Relaxed structures: KLaZr2O6

The crystal structure of KLaZr2O6 was changed from Pmma to Fm-3m or Imm2. The composition was held, and the atoms and the lattice relaxed within each structure's symmetry.

KLaZr2O6 (Fm-3m), unstable to distortion according to a learned potential, relaxed in PBE (VASP):
{"group": "Fm-3m", "cell": {"a": 8.327}, "sites": [["K", "4a", 0, 0, 0], ["La", "4b", 0, 0, 0.5], ["O", "24d", 0, 0.25, 0.25], ["Zr", "8c", 0.25, 0.25, 0.25]]}
